Computed properties of VZnBi (I4/mmm)

This crystal was modelled from TiZnBi (I4/mmm) by replacing Ti by V.

Method
r2SCAN: meta-GGA DFT (VASP), gave the structure
PBEsol: plane-wave DFT (VASP), relaxed for itself
PET-MAD-S 1.6: machine-learned potential, relaxed for itself
LDA: plane-wave DFT (GPAW), at the r2SCAN geometry

Computing times, on virtual CPUs of a shared Intel Xeon server
Method | k-points | One run
r2SCAN (VASP) | 9×9×9 | not given
r2SCAN (GPAW) | 9×9×9 | 6.8 min on 8 CPUs
PBEsol (VASP) | 9×9×9 | not given
LDA (GPAW) | 9×9×9 | 6.5 min on 2 CPUs
rSCAN (VASP) | 9×9×9 | not given
r2SCAN-L (VASP) | 9×9×9 | not given
PET-MAD-S 1.6 | n/a | under 1 s on 1 CPU
PBEsol+DMFT (w2dynamics) | 8×8×8 | not given
One run is the wall time to compute the 6-atom cell from scratch, at fixed geometry with those k-points, plus any analysis of its bands, orbitals and charges, which differs between methods. DMFT's k-points and times are for primitive cells, which can have fewer atoms, and one run covers its bands and all the iterations of its loop.

A machine-learned potential finds that this structure, once disturbed, distorts and gains at least 28 meV per atom. The density of states is a broadened average over interpolated bands, and can be 20% or more from the value at the Fermi level itself. A review of the runs doubts the density of states, as the average over energy may be far from the value at the Fermi level itself, and can even change the other way. A review of the runs doubts the density of states, as the k-mesh, or the interpolation on it, may be too coarse.

Structure
The crystal is tetragonal (I4/mmm). Its primitive cell in extended XYZ format, in Å:
6
Lattice="0 -4.1037 0 -4.1037 0 0 2.0519 -2.0519 -6.7951" pbc="T T T"
V 0 -2.052 0
V -2.052 0 0
Zn -2.052 -2.052 -5.111
Zn 0 -4.104 -1.684
Bi -2.052 -2.052 -2.098
Bi 0 -4.104 -4.697

Properties
Property | r2SCAN | PBEsol | PET-MAD-S 1.6 | LDA
Formation energy (eV/atom) | 0.081 | 0.089 | 0.064 | n/a
Volume per atom (Å³) | 19.07 | 18.60 | 19.21 | n/a
Bulk modulus (GPa) | n/a | n/a | 86 | n/a
Density of states at E_F (states/eV per atom) | 0.65 | 0.70 | n/a | 0.74

It has no band gap in r2SCAN, and the states at the Fermi level are mainly V d. Dynamical mean-field theory (PBEsol+DMFT in w2dynamics; U = 4.9 eV and J = 0.64 eV on V d) describes the paramagnet at 600 K. Such results depend on U and J. The paramagnet is a Fermi liquid. It has a mass enhancement of 1.6 and no large unscreened d moment.

Stability
At 0 K, PET-MAD-S 1.6 finds it unstable, with imaginary vibration in a supercell of 24 atoms (down to 67i cm⁻¹). In r2SCAN it is unstable against its elements.